Relaxed structures from a DFT study of interstitial B in BeO (P63mc)

They can include metastable forms and reference structures, such as a clean host or a free molecule. Learned potentials proposed many of the starting structures, and made any amorphous part.

A periodic cell (BBe52O52, charge -1), relaxed in DD-RSH-CAM:
105
Lattice="6.7271 6.991 0 -2.6908 9.3213 0 4.0363 2.3303 8.741" pbc="T T T"
Be 2.423 6.279 0.159
Be 1.235 12.999 0.152
O 3.512 5.175 0.299
O 1.346 3.932 1.64
O -0.061 6.242 1.631
O 5.424 6.273 1.643
O -1.347 8.57 1.632
O 1.32 8.604 1.629
O 4.028 8.565 1.632
O 6.733 8.593 1.63
O -0.027 10.875 1.629
O 2.712 10.861 1.63
O 5.373 10.902 1.623
O 4.011 13.22 1.634
O 2.49 6.376 1.79
O 1.361 13.008 1.78
Be 3.975 5.438 1.901
Be 2.663 3.094 2.216
Be 1.274 5.483 2.233
Be -0.012 7.796 2.157
Be 5.37 7.789 2.161
Be 2.648 7.853 2.227
Be -1.36 10.115 2.157
Be 1.337 10.128 2.156
Be 4.044 10.105 2.162
Be 6.725 10.141 2.153
Be 2.71 12.391 2.221
Be 5.351 12.457 2.164
Be 4.013 14.778 2.161
O 2.654 3.138 3.825
O 4.01 5.461 3.796
O 0.003 7.784 3.792
O 5.351 7.792 3.792
O 8.055 7.786 3.792
O 1.351 10.123 3.79
O 4.039 10.122 3.817
O 6.712 10.14 3.79
O 5.369 12.454 3.82
O 4.011 14.764 3.792
O 1.305 5.456 3.862
O 2.673 7.827 3.86
O 2.705 12.432 3.851
Be 4.026 3.927 4.325
Be 2.689 6.235 4.332
Be 5.344 6.227 4.31
Be 6.684 8.582 4.286
Be 0.013 10.913 4.309
Be 5.361 15.528 4.286
Be 1.324 3.903 4.368
Be 1.325 8.582 4.362
Be 4.024 8.575 4.36
Be 2.691 10.893 4.361
Be 5.376 10.902 4.351
Be 4.027 13.225 4.358
Be 6.708 13.234 4.369
O 2.749 1.615 5.875
O 6.651 8.6 5.875
O 5.358 15.493 5.874
O 4.047 3.927 5.986
O 2.677 6.242 6.003
O 5.374 6.247 5.985
O 1.313 8.578 6.008
O 4.009 8.578 6.001
O 2.704 10.9 5.995
O 5.382 10.903 6.004
O 8.062 10.889 6.014
O 4.034 13.22 5.997
O 6.717 13.234 6.014
Be 8.018 7.768 6.286
Be 2.706 3.124 6.524
Be 4.036 5.475 6.522
Be 2.661 7.798 6.53
Be 5.372 7.804 6.515
Be 1.331 10.144 6.532
Be 4.036 10.126 6.535
Be 6.728 10.085 6.529
Be 8.065 12.449 6.536
Be 2.688 12.456 6.52
Be 5.378 12.452 6.534
Be 4.033 14.786 6.513
Be 6.678 14.809 6.529
B 8.313 7.944 7.997
O 6.682 5.378 8.172
O 4.052 5.515 8.182
O 2.637 7.793 8.182
O 5.272 7.819 8.174
O 1.507 10.136 8.178
O 4.076 10.13 8.191
O 6.73 10.085 8.205
O 9.519 10.271 8.175
O 2.701 12.448 8.181
O 5.388 12.447 8.189
O 8.063 12.453 8.186
O 6.672 14.798 8.203
Be 4.081 3.987 8.716
Be 5.392 6.273 8.72
Be 3.961 8.571 8.711
Be 9.677 8.729 8.721
Be 2.757 10.904 8.722
Be 5.397 10.909 8.726
Be 8.103 10.876 8.719
Be 4.014 13.191 8.714
Be 6.736 13.218 8.724
Be 9.409 13.238 8.71
Be 8.037 15.597 8.721

A periodic cell (BBe52O52, charge -2, net moment 1 μB), relaxed in DD-RSH-CAM:
105
Lattice="6.7271 6.991 0 -2.6908 9.3213 0 4.0363 2.3303 8.741" pbc="T T T"
Be 0.014 6.179 0.026
Be 2.721 6.219 0.001
Be 1.396 8.519 0.024
Be 2.737 10.844 0.022
Be 1.369 13.171 0.023
Be 4.079 13.16 0.024
Be 4.253 8.55 0.117
Be 5.485 10.635 0.135
O 5.737 9.089 0.762
O -1.309 8.465 1.633
O 0.087 10.85 1.636
O 4.029 3.849 1.677
O 1.352 3.926 1.674
O 0.012 6.219 1.694
O 2.681 6.196 1.69
O 5.319 6.178 1.667
O 1.319 8.526 1.681
B 6.634 8.598 1.738
O 2.72 10.863 1.683
O 4.016 13.236 1.681
O 3.875 8.499 1.814
O 5.349 11.028 1.808
Be -1.275 10.039 2.049
Be 2.664 3.073 2.188
Be 1.355 5.446 2.206
Be 4.01 5.396 2.199
Be 2.613 7.739 2.249
Be 0 7.75 2.204
Be 1.38 10.079 2.194
Be 2.697 12.417 2.199
Be 5.359 12.506 2.246
Be 4.017 14.793 2.18
Be 4.056 10.086 2.264
Be 5.151 7.673 2.351
Be 6.697 10.328 2.369
Be 6.657 8.585 3.631
O 2.68 3.087 3.841
O 8.091 7.736 3.779
O 1.361 10.078 3.843
O 2.701 12.413 3.849
O 4.031 14.764 3.836
O 1.349 5.446 3.868
O 4.025 5.407 3.857
O 2.645 7.749 3.905
O 5.267 7.705 3.939
O -0.006 7.763 3.866
O 4.042 10.092 3.911
O 5.374 12.472 3.902
O 6.724 10.222 3.958
Be -0.031 10.835 4.341
Be 1.352 3.894 4.432
Be 4.034 3.857 4.367
Be 2.684 6.205 4.404
Be 5.388 6.199 4.405
Be 1.331 8.531 4.411
Be 2.692 10.854 4.393
Be 4.04 13.223 4.391
Be 6.731 13.211 4.412
Be 5.369 15.558 4.372
Be 4.005 8.529 4.454
Be 5.376 10.898 4.461
O 4.06 3.856 5.991
O 2.708 6.2 6.028
O 5.44 6.208 6.001
O 2.696 10.843 6.024
O 8.102 10.875 6.04
O 4.059 13.203 6.025
O 5.397 15.514 6.03
O 6.735 17.795 5.96
O 1.354 8.516 6.056
O 4.037 8.529 6.081
O 5.382 10.876 6.086
O 6.747 13.195 6.052
O 6.752 8.546 6.195
Be 2.69 3.025 6.488
Be 4.095 5.456 6.502
Be 2.723 12.399 6.521
Be 2.713 7.732 6.627
Be 5.445 7.783 6.577
Be 8.05 7.763 6.563
Be 1.344 10.067 6.56
Be 4.054 10.075 6.596
Be 6.768 10.055 6.618
Be 5.405 12.415 6.59
Be 8.104 12.407 6.596
Be 6.737 14.744 6.584
Be 4.059 14.754 6.567
O 4.206 5.519 8.035
O 9.425 9.875 8.021
O 2.777 12.364 8.116
O 6.774 5.414 8.219
O 8.093 7.697 8.244
O 4.069 10.069 8.227
O 5.42 12.413 8.227
O 8.087 12.422 8.211
O 6.754 14.73 8.234
O 8.104 17.032 8.21
O 2.719 7.742 8.252
O 5.41 7.772 8.253
O 6.772 10.102 8.275
Be 4.072 3.837 8.556
Be 5.422 6.22 8.726
Be 9.429 8.478 8.72
Be 2.716 10.839 8.731
Be 4.064 13.18 8.736

A periodic cell (BBe52O52, charge -3), relaxed in DD-RSH-CAM:
105
Lattice="6.7271 6.991 0 -2.6908 9.3213 0 4.0363 2.3303 8.741" pbc="T T T"
Be 1.398 3.904 0.002
Be 0.013 6.189 0.024
Be 2.715 6.224 0.005
Be 1.397 8.52 0.022
Be 2.739 10.845 0.015
Be 1.367 13.167 0.027
Be 4.084 13.161 0.02
Be 4.291 8.548 0.141
Be 5.499 10.599 0.155
O 5.641 9.14 0.707
O -1.312 8.464 1.621
O 0.09 10.845 1.627
O 1.407 3.985 1.673
O 5.296 6.097 1.666
O 0.018 6.235 1.694
O 2.684 6.205 1.695
O 1.324 8.529 1.679
B 6.571 8.624 1.74
O 2.733 10.854 1.677
O 1.341 13.148 1.68
O 4.025 13.223 1.676
O 3.881 8.471 1.827
O 5.38 11.039 1.81
Be -1.35 10.079 2.016
Be 2.656 3.065 2.183
Be 3.999 5.373 2.204
Be 1.364 5.467 2.212
Be -0.003 7.766 2.196
Be 1.381 10.079 2.188
Be 2.707 12.405 2.196
Be 5.374 12.502 2.244
Be 4.013 14.791 2.174
Be 5.221 7.615 2.329
Be 2.624 7.736 2.255
Be 4.101 10.058 2.254
Be 6.781 10.294 2.335
Be 6.644 8.581 3.556
O 2.678 3.084 3.845
O 8.082 7.74 3.769
O 1.361 10.079 3.841
O 4.025 14.764 3.837
O 4.014 5.394 3.866
O 1.348 5.455 3.878
O 2.637 7.746 3.914
O -0.01 7.773 3.862
O 4.05 10.089 3.909
O 2.7 12.411 3.851
O 5.374 12.482 3.903
O 5.253 7.686 3.952
O 6.732 10.234 3.961
Be -0.044 10.836 4.334
Be 1.346 3.891 4.439
Be 4.026 3.851 4.375
Be 2.683 6.204 4.414
Be 5.379 6.199 4.412
Be 1.328 8.534 4.407
Be 4.012 8.52 4.441
Be 2.698 10.851 4.384
Be 5.39 10.897 4.444
Be 4.039 13.224 4.388
Be 6.728 13.22 4.409
Be 5.358 15.569 4.359
O 4.057 3.853 6
O 2.713 6.205 6.037
O 5.438 6.205 6.009
O 2.694 10.842 6.02
O 8.103 10.877 6.049
O 4.054 13.203 6.022
O 6.739 13.202 6.045
O 5.393 15.516 6.026
O 6.732 17.793 5.958
O 1.348 8.521 6.051
O 4.036 8.536 6.077
O 5.381 10.881 6.081
O 6.752 8.546 6.21
Be 2.689 3.023 6.514
Be 4.097 5.453 6.53
Be 2.715 12.401 6.529
Be 2.714 7.741 6.63
Be 5.442 7.787 6.578
Be 8.048 7.763 6.567
Be 1.34 10.07 6.561
Be 4.055 10.079 6.592
Be 6.767 10.056 6.625
Be 5.401 12.416 6.587
Be 8.099 12.413 6.6
Be 6.734 14.748 6.581
Be 4.057 14.755 6.568
O 9.407 9.84 8.037
O 4.233 5.54 8.055
O 2.785 12.361 8.114
O 6.78 5.414 8.215
O 8.079 7.686 8.244
O 2.722 7.774 8.241
O 4.069 10.079 8.222
O 5.417 12.415 8.222
O 8.061 12.444 8.187
O 6.749 14.736 8.231
O 8.1 17.03 8.208
O 5.408 7.783 8.251
O 6.755 10.096 8.271
Be 4.116 3.836 8.678
Be 9.42 8.463 8.734
Be 2.71 10.843 8.73
Be 4.063 13.18 8.738

A periodic cell (BBe52O52, charge +3), relaxed in HSE06:
105
Lattice="6.7271 6.991 0 -2.6908 9.3213 0 4.0363 2.3303 8.741" pbc="T T T"
Be 0.022 1.551 0.01
Be 1.349 3.85 0.03
Be -0.013 6.223 0.029
Be -1.291 8.552 0.029
Be 1.349 8.57 0.046
Be 0.015 10.879 0.037
Be 2.687 10.903 0.027
Be 5.41 10.902 0.026
Be 1.358 13.186 0.05
Be 4.056 13.19 0.026
Be 4.05 6.96 0.985
O 2.784 6.253 1.645
O 1.35 3.88 1.688
O 4.053 3.886 1.699
O 0.029 6.219 1.681
O 5.346 6.375 1.735
O 4.166 8.415 1.71
O -1.333 8.545 1.686
O 6.63 8.482 1.747
O 1.372 8.556 1.696
O -0.006 10.874 1.695
O 2.713 10.868 1.68
O 5.391 10.879 1.683
O 4.044 13.231 1.679
Be 2.693 3.089 2.236
Be 1.304 5.409 2.234
Be 0.011 7.767 2.23
Be 1.355 10.118 2.236
Be 6.724 10.138 2.247
Be 4.055 10.187 2.241
Be 2.718 12.426 2.232
Be 5.397 12.446 2.224
Be 4.119 14.732 2.243
Be 4.024 5.319 2.345
Be 2.596 7.8 2.33
B 5.464 7.803 2.305
Be -1.3 10.069 2.251
O 5.412 7.785 3.762
O 2.706 3.11 3.885
O 1.373 5.45 3.853
O 4.047 5.428 3.898
O 0.012 7.777 3.867
O 2.7 7.772 3.886
O 8.09 7.768 3.883
O 1.362 10.102 3.879
O 4.06 10.098 3.85
O 6.748 10.11 3.875
O 2.713 12.43 3.869
O 5.399 12.433 3.864
O 4.045 14.764 3.859
Be 1.368 3.902 4.397
Be 4.063 3.858 4.425
Be 2.699 6.216 4.434
Be 5.404 6.17 4.414
Be 1.337 8.554 4.427
Be 4.015 8.582 4.411
Be 6.785 8.577 4.404
Be 0.027 10.875 4.397
Be 2.71 10.884 4.404
Be 5.399 10.895 4.413
Be 4.057 13.199 4.418
Be 6.734 13.219 4.404
Be 5.399 15.529 4.414
O 5.395 6.216 6.032
O 6.732 8.546 6.048
O 4.057 8.551 6.027
O 2.731 10.88 6.046
O 6.74 13.226 6.048
O 4.059 3.879 6.062
O 2.714 6.224 6.055
O 1.363 8.541 6.056
O 9.438 8.541 6.078
O 5.413 10.886 6.061
O 8.089 10.889 6.065
O 4.054 13.216 6.064
O 5.388 15.549 6.063
Be 2.718 3.122 6.508
Be 8.077 7.762 6.527
Be 1.417 10.079 6.532
Be 6.739 10.109 6.53
Be 8.082 12.483 6.542
Be 4.05 5.435 6.584
Be 2.708 7.774 6.584
Be 5.364 7.751 6.55
Be 4.071 10.109 6.583
Be 2.724 12.429 6.589
Be 5.4 12.448 6.589
Be 4.051 14.757 6.595
Be 6.737 14.771 6.589
O 6.744 5.449 8.25
O 5.349 7.736 8.208
O 2.705 7.773 8.236
O 4.08 10.101 8.241
O 9.415 10.088 8.23
O 5.401 12.431 8.249
O 8.087 12.485 8.21
O 6.731 14.781 8.246
O 8.149 17.07 8.203
O 4.041 5.416 8.254
O 8.094 7.832 8.284
O 6.794 10.084 8.276
O 2.695 12.433 8.257
Be 9.545 8.506 8.416
Be 8.107 10.992 8.499
Be 6.617 8.485 8.609

A periodic cell (BBe52O52, charge +2, net moment 1 μB), relaxed in DD-RSH-CAM:
105
Lattice="6.7271 6.991 0 -2.6908 9.3213 0 4.0363 2.3303 8.741" pbc="T T T"
Be -0.006 1.557 0.011
Be 1.34 3.887 0.011
Be 0.003 6.216 0.008
Be 1.348 8.539 0.015
Be 4.03 8.553 0.007
Be -0.001 10.867 0.011
Be 5.384 10.874 0.008
O 3.994 3.858 1.569
O 5.38 6.265 1.566
O 4.082 13.179 1.561
O 1.342 3.883 1.661
O 0.011 6.212 1.663
O 2.709 6.209 1.654
O -1.361 8.531 1.653
O 1.345 8.543 1.669
O 6.727 8.548 1.661
O 4.032 8.559 1.664
O -0.01 10.865 1.664
O 2.688 10.893 1.654
O 5.384 10.874 1.662
Be 4.058 5.426 1.965
Be 2.693 12.453 1.965
Be 4.012 14.743 1.953
Be 2.667 3.092 2.162
Be 1.355 5.432 2.178
Be -0.001 7.761 2.181
Be 2.697 7.771 2.179
Be 5.38 7.797 2.162
Be -1.357 10.092 2.18
Be 1.34 10.101 2.18
Be 4.037 10.111 2.179
Be 6.727 10.099 2.183
Be 5.407 12.415 2.162
B 2.698 13.985 3.459
O 1.367 5.44 3.846
O 8.063 7.748 3.848
O -0.013 7.765 3.849
O 2.698 7.758 3.848
O 1.352 10.109 3.849
O 4.025 10.114 3.847
O 6.726 10.099 3.842
O 2.675 3.098 3.85
O 4.187 5.353 3.887
O 5.381 7.787 3.85
O 5.398 12.418 3.852
O 2.693 12.6 3.887
O 3.892 14.674 3.899
Be 1.32 3.882 4.385
Be 2.586 6.278 4.425
Be 1.345 8.543 4.376
Be 4.035 8.561 4.386
Be 6.734 8.569 4.386
Be 2.69 10.751 4.426
Be -0.013 10.865 4.383
Be 5.396 10.855 4.39
Be 6.742 13.196 4.385
Be 5.483 15.59 4.422
Be 3.884 3.797 4.536
Be 5.38 6.395 4.54
Be 4.191 13.112 4.541
O 2.695 6.212 6.016
O 1.348 8.543 6.016
O 6.723 8.549 6.028
O 9.411 8.544 6.024
O 4.04 8.554 6.025
O 2.69 10.879 6.018
O 5.384 10.875 6.033
O 8.068 10.875 6.026
O 6.731 13.199 6.026
O 5.377 15.53 6.017
O 4.019 3.874 6.079
O 5.377 6.24 6.082
O 4.056 13.188 6.083
Be 2.658 3.102 6.593
Be 4.023 5.445 6.606
Be 2.703 7.775 6.561
Be 5.381 7.804 6.607
Be 8.062 7.777 6.557
Be 1.337 10.095 6.555
Be 4.049 10.099 6.576
Be 6.726 10.101 6.568
Be 2.689 12.414 6.605
Be 5.411 12.406 6.609
Be 8.069 12.42 6.572
Be 6.737 14.746 6.555
Be 4.038 14.759 6.593
O 4.034 5.439 8.224
O 6.715 5.428 8.203
O 2.709 7.76 8.187
O 5.383 7.777 8.228
O 8.065 7.768 8.192
O 4.038 10.099 8.215
O 6.727 10.101 8.215
O 9.408 10.11 8.204
O 2.688 12.424 8.223
O 5.388 12.422 8.231
O 8.075 12.431 8.21
O 6.726 14.753 8.19
O 8.077 17.09 8.19
Be 6.719 8.557 8.729
Be 9.415 8.568 8.671
Be 2.702 10.876 8.728
Be 6.732 13.194 8.729
Be 5.36 15.523 8.674
Be 8.097 15.519 8.663

A periodic cell (BBe52O52, charge +2, atomic moments summing to 0.7 μB), relaxed in r2SCAN:
105
Lattice="6.7271 6.991 0 -2.6908 9.3213 0 4.0363 2.3303 8.741" pbc="T T T"
Be 0.006 1.556 0
Be 5.412 6.232 0.036
Be -1.341 8.541 0
Be 1.341 8.54 0.015
Be 4.037 8.552 0.003
Be 0.009 10.84 0.039
Be 2.69 10.862 0.015
Be 5.37 10.882 0.013
Be 4.036 13.202 0.008
Be 1.336 3.879 0.053
Be -0.035 6.229 0.051
Be 2.689 6.228 0.054
Be 1.359 13.196 0.053
O -1.341 8.539 1.644
O 6.728 8.549 1.641
O 4.024 8.554 1.633
O 0.015 10.879 1.649
O 4.033 13.188 1.641
O 1.343 3.883 1.672
O 4.04 3.885 1.671
O -0.006 6.212 1.671
O 2.691 6.219 1.673
O 5.383 6.215 1.652
O 1.344 8.543 1.655
O 2.691 10.876 1.653
O 5.384 10.872 1.653
Be 5.358 7.783 2.124
Be -1.324 10.107 2.122
Be 4.039 14.731 2.127
Be 2.696 3.108 2.199
Be 1.344 5.439 2.204
Be 4.029 5.434 2.182
Be 0.01 7.762 2.175
Be 2.686 7.777 2.192
Be 1.354 10.097 2.188
Be 4.031 10.102 2.185
Be 6.725 10.106 2.178
Be 2.692 12.42 2.194
Be 5.377 12.419 2.195
O 2.702 3.115 3.849
O 4.045 5.448 3.844
O -0.011 7.772 3.841
O 2.678 7.774 3.846
O 5.336 7.797 3.766
O 8.116 7.792 3.765
O 1.35 10.1 3.842
O 4.033 10.1 3.841
O 6.728 10.085 3.845
O 2.691 12.422 3.847
O 5.384 12.413 3.849
O 4.041 14.703 3.769
O 1.344 5.438 3.853
Be 5.398 6.224 4.16
Be 6.727 8.527 4.159
Be 5.369 15.542 4.167
Be 0.025 10.889 4.349
Be 1.352 3.883 4.364
Be 4.048 3.889 4.362
Be 2.688 6.223 4.365
Be 1.337 8.553 4.363
Be 4.008 8.561 4.351
Be 2.692 10.872 4.368
Be 5.377 10.863 4.367
Be 4.038 13.172 4.353
Be 6.721 13.201 4.367
B 6.725 6.994 5.631
O 4.05 3.906 6.026
O 2.705 6.217 6.027
O 1.317 8.548 6.026
O 4.013 8.551 6.033
O 9.435 8.56 6.031
O 5.395 10.846 6.031
O 2.688 10.875 6.028
O 8.07 10.861 6.026
O 4.039 13.181 6.035
O 6.718 13.216 6.03
O 5.51 6.289 6.066
O 6.729 8.396 6.072
O 5.251 15.612 6.068
Be 2.707 3.126 6.567
Be 3.952 5.394 6.597
Be 2.663 7.771 6.566
Be 1.368 10.1 6.569
Be 4.019 10.116 6.566
Be 6.734 10.186 6.597
Be 2.68 12.406 6.569
Be 5.392 12.402 6.565
Be 8.073 12.428 6.561
Be 6.806 14.709 6.598
Be 5.217 7.863 6.728
Be 8.238 7.862 6.728
Be 4.035 14.569 6.724
O 4.044 5.45 8.199
O 2.685 7.769 8.206
O 4.036 10.094 8.209
O 6.727 10.084 8.199
O 9.424 10.103 8.209
O 2.695 12.426 8.211
O 5.384 12.418 8.206
O 8.072 12.429 8.199
O 6.714 14.758 8.2
O 8.073 17.089 8.212
O 6.729 5.418 8.264
O 5.363 7.777 8.268
O 8.09 7.777 8.268

A periodic cell (BBe52O52, charge +2, atomic moments summing to 0.7 μB), relaxed in r2SCAN:
105
Lattice="6.7271 6.991 0 -2.6908 9.3213 0 4.0363 2.3303 8.741" pbc="T T T"
Be -0.005 1.557 0.013
Be 1.34 3.887 0.013
Be 0.002 6.216 0.008
Be 1.347 8.54 0.017
Be 4.03 8.554 0.01
Be -0.002 10.867 0.014
Be 5.383 10.875 0.007
O 3.992 3.858 1.578
O 5.381 6.265 1.577
O 4.082 13.178 1.57
O 1.343 3.884 1.661
O 0.012 6.212 1.662
O 2.708 6.212 1.658
O -1.358 8.531 1.657
O 1.344 8.543 1.67
O 6.727 8.548 1.661
O 4.031 8.561 1.664
O -0.01 10.864 1.664
O 2.687 10.891 1.656
O 5.384 10.874 1.659
Be 4.052 5.429 1.982
Be 2.692 12.448 1.978
Be 4.018 14.745 1.972
Be 2.666 3.09 2.165
Be 1.355 5.433 2.179
Be 0.001 7.76 2.182
Be 2.695 7.774 2.181
Be 5.379 7.799 2.165
Be -1.357 10.091 2.181
Be 1.34 10.099 2.181
Be 4.037 10.112 2.18
Be 6.726 10.099 2.183
Be 5.409 12.415 2.164
B 2.697 13.982 3.446
O 2.672 3.092 3.846
O 1.374 5.436 3.843
O 8.056 7.744 3.845
O -0.014 7.763 3.846
O 2.701 7.758 3.845
O 5.378 7.792 3.846
O 1.35 10.111 3.845
O 4.025 10.123 3.844
O 6.726 10.098 3.842
O 5.405 12.418 3.846
O 4.168 5.362 3.88
O 2.693 12.577 3.884
O 3.909 14.683 3.89
Be 1.319 3.881 4.385
Be 2.612 6.265 4.414
Be 1.346 8.543 4.374
Be 4.029 8.57 4.383
Be 6.735 8.569 4.385
Be 2.688 10.782 4.413
Be -0.017 10.856 4.38
Be 5.397 10.855 4.388
Be 6.752 13.198 4.383
Be 5.46 15.575 4.411
Be 3.872 3.79 4.538
Be 5.38 6.406 4.541
Be 4.203 13.105 4.542
O 2.701 6.21 6.014
O 1.347 8.543 6.015
O 6.723 8.548 6.028
O 9.41 8.543 6.023
O 4.039 8.556 6.023
O 2.689 10.885 6.016
O 5.383 10.877 6.032
O 8.07 10.875 6.026
O 6.733 13.198 6.025
O 5.372 15.526 6.015
O 4.021 3.876 6.078
O 5.377 6.238 6.08
O 4.053 13.19 6.081
Be 4.024 5.445 6.609
Be 2.702 7.774 6.558
Be 5.38 7.807 6.608
Be 8.061 7.773 6.556
Be 1.338 10.096 6.552
Be 4.045 10.102 6.574
Be 6.726 10.101 6.571
Be 9.384 10.09 6.596
Be 2.689 12.414 6.607
Be 5.413 12.407 6.611
Be 8.074 12.422 6.572
Be 6.735 14.747 6.553
Be 4.038 14.759 6.595
O 4.035 5.438 8.226
O 6.714 5.427 8.206
O 2.708 7.76 8.187
O 5.383 7.776 8.228
O 8.066 7.766 8.195
O 4.037 10.1 8.215
O 6.727 10.101 8.217
O 9.409 10.11 8.207
O 2.688 12.424 8.225
O 5.388 12.423 8.233
O 8.076 12.432 8.211
O 6.726 14.752 8.192
O 8.076 17.091 8.192
Be 6.72 8.556 8.732
Be 9.415 8.565 8.676
Be 2.701 10.875 8.731
Be 6.732 13.194 8.731
Be 5.361 15.522 8.678
Be 8.096 15.521 8.666

A periodic cell (BBe52O52, atomic moments summing to 0.8 μB), relaxed in r2SCAN:
105
Lattice="6.7271 6.991 0 -2.6908 9.3213 0 4.0363 2.3303 8.741" pbc="T T T"
Be -0.012 1.556 0.002
Be -0.007 6.218 0.004
Be 2.672 6.223 0.004
Be 1.348 8.544 0.008
Be -0.007 10.88 0.001
Be 2.691 10.878 0.021
Be 5.379 10.872 0
O 5.264 6.29 1.482
O 2.651 6.23 1.646
O -1.323 8.555 1.588
O 1.346 8.559 1.645
O 4.013 8.574 1.635
O 5.382 10.863 1.642
O 4.04 13.184 1.588
O 1.341 3.885 1.651
O 4.036 3.901 1.653
O -0.016 6.218 1.655
O 6.72 8.532 1.653
O -0.006 10.881 1.657
O 2.686 10.895 1.665
Be 3.953 14.81 1.829
Be 2.691 3.115 2.182
Be 1.326 5.439 2.184
Be 4.006 5.467 2.158
Be 0.008 7.775 2.18
Be 2.683 7.783 2.177
Be 5.348 7.782 2.159
Be -1.35 10.076 2.178
Be 1.343 10.111 2.183
Be 4.028 10.111 2.184
Be 6.729 10.084 2.181
Be 5.378 12.413 2.181
Be 2.704 12.458 2.181
B 3.743 14.919 3.581
O 2.7 3.106 3.833
O 1.316 5.425 3.834
O 3.901 5.457 3.826
O 0.149 7.782 3.828
O 2.71 7.784 3.834
O 5.314 7.868 3.826
O 6.758 10.047 3.831
O 1.355 10.121 3.841
O 4.018 10.121 3.841
O 5.438 12.287 3.829
O 8.087 7.717 3.852
O 2.726 12.463 3.855
O 4.65 14.402 4.329
Be 1.344 3.876 4.362
Be 4.036 3.917 4.372
Be 2.614 6.225 4.37
Be 5.094 6.377 4.417
Be 6.723 8.511 4.373
Be 1.416 8.562 4.371
Be 4.008 8.6 4.374
Be 5.422 10.797 4.369
Be 0.011 10.896 4.371
Be 2.682 10.889 4.375
Be 6.722 13.193 4.366
Be 4.14 12.939 4.531
Be 5.664 15.574 4.523
O 4.04 3.899 6.016
O 2.672 6.222 6.024
O 5.351 6.233 6.041
O 6.725 8.536 6.02
O 1.364 8.552 6.03
O 4.032 8.553 6.025
O 9.422 8.565 6.02
O 2.682 10.872 6.025
O 5.391 10.852 6.027
O 8.063 10.882 6.01
O 6.71 13.21 6.026
O 4.028 13.106 6.139
O 5.463 15.591 6.128
Be 2.689 3.135 6.531
Be 4.051 14.75 6.53
Be 4.023 5.441 6.571
Be 2.699 7.771 6.559
Be 5.378 7.777 6.574
Be 8.073 7.795 6.579
Be 1.343 10.101 6.553
Be 4.038 10.097 6.558
Be 6.73 10.088 6.554
Be 2.666 12.413 6.593
Be 5.398 12.397 6.61
Be 8.059 12.434 6.554
Be 6.756 14.756 6.6
O 4.032 5.438 8.213
O 6.725 5.44 8.204
O 2.698 7.764 8.197
O 5.371 7.774 8.214
O 8.038 7.78 8.191
O 4.039 10.098 8.198
O 6.725 10.1 8.202
O 9.407 10.137 8.161
O 2.671 12.432 8.219
O 5.391 12.423 8.239
O 8.064 12.439 8.204
O 6.728 14.751 8.221
O 8.06 17.095 8.201
Be 5.38 6.215 8.739
Be 9.359 8.59 8.65
Be 2.707 10.886 8.707
Be 8.062 10.89 8.73
Be 5.376 15.545 8.732
Be 8.076 15.513 8.708

A periodic cell (BBe52O52, atomic moments summing to 0.8 μB), relaxed in r2SCAN:
105
Lattice="6.7271 6.991 0 -2.6908 9.3213 0 4.0363 2.3303 8.741" pbc="T T T"
Be 5.665 6.379 0.041
Be -1.281 8.542 0.003
Be 1.363 8.544 0.002
Be 4.063 8.53 0.005
Be 2.706 10.857 0
Be 4.008 13.223 0.008
Be 2.408 6.26 0.164
Be 1.242 12.943 0.154
O 1.356 3.901 1.647
O 1.348 8.55 1.646
O 2.712 10.861 1.644
O 5.386 10.879 1.646
O -0.028 6.216 1.658
O 5.409 6.232 1.661
O -1.334 8.543 1.657
O 4.043 8.541 1.655
O 6.745 8.558 1.653
O 0 10.858 1.657
O 4.027 13.204 1.657
O 2.605 6.276 1.773
O 1.363 13.106 1.758
Be 2.674 3.095 2.216
Be 1.308 5.44 2.242
Be 4.021 5.43 2.157
Be 0.007 7.766 2.186
Be 2.683 7.801 2.235
Be 5.386 7.776 2.191
Be -1.341 10.092 2.184
Be 1.362 10.093 2.169
Be 4.053 10.092 2.183
Be 6.736 10.113 2.175
Be 2.714 12.398 2.228
Be 5.371 12.43 2.191
Be 4.04 14.752 2.193
O 2.684 3.132 3.824
O 4.041 5.446 3.828
O 0.015 7.763 3.826
O 5.379 7.77 3.825
O 8.082 7.769 3.83
O 1.381 10.092 3.795
O 4.056 10.098 3.833
O 6.734 10.11 3.821
O 5.387 12.43 3.842
O 4.035 14.75 3.828
O 1.333 5.433 3.872
O 2.694 7.788 3.867
O 2.71 12.417 3.858
Be 6.708 8.561 4.324
Be 0.061 10.903 4.282
Be 5.385 15.508 4.325
Be 1.345 3.882 4.384
Be 4.049 3.896 4.36
Be 2.694 6.221 4.371
Be 5.384 6.217 4.364
Be 1.346 8.554 4.374
Be 4.04 8.553 4.38
Be 2.714 10.869 4.371
Be 5.393 10.877 4.372
Be 4.045 13.199 4.379
Be 6.728 13.209 4.387
O 6.706 8.558 5.949
O 0.123 10.941 5.854
O 5.381 15.51 5.949
O 4.067 3.91 6.008
O 2.694 6.218 6.024
O 5.393 6.226 6.02
O 1.333 8.557 6.025
O 4.027 8.553 6.019
O 2.726 10.877 6.011
O 5.405 10.873 6.026
O 8.084 10.866 6.034
O 4.054 13.197 6.016
O 6.732 13.211 6.035
Be 8.155 7.814 6.195
Be 2.731 3.119 6.53
Be 5.372 7.779 6.547
Be 1.372 10.118 6.532
Be 2.708 12.429 6.544
Be 4.04 14.749 6.545
Be 4.048 5.452 6.551
Be 2.677 7.774 6.554
Be 4.055 10.101 6.553
Be 6.744 10.072 6.553
Be 5.394 12.423 6.556
Be 8.078 12.426 6.556
Be 6.708 14.777 6.553
B 8.354 7.937 7.946
O 6.669 5.304 8.195
O 4.04 5.468 8.202
O 2.631 7.766 8.206
O 5.233 7.79 8.197
O 4.067 10.102 8.21
O 6.741 10.05 8.226
O 9.502 10.204 8.199
O 2.696 12.405 8.203
O 5.398 12.408 8.211
O 8.069 12.42 8.206
O 6.678 14.773 8.223
O 8.196 17.096 8.2
Be 4.085 3.946 8.74
Be 5.373 6.226 8.731
O 7.458 7.418 8.708
Be 3.949 8.548 8.739
Be 4.018 13.137 8.739
Be 9.41 13.209 8.736
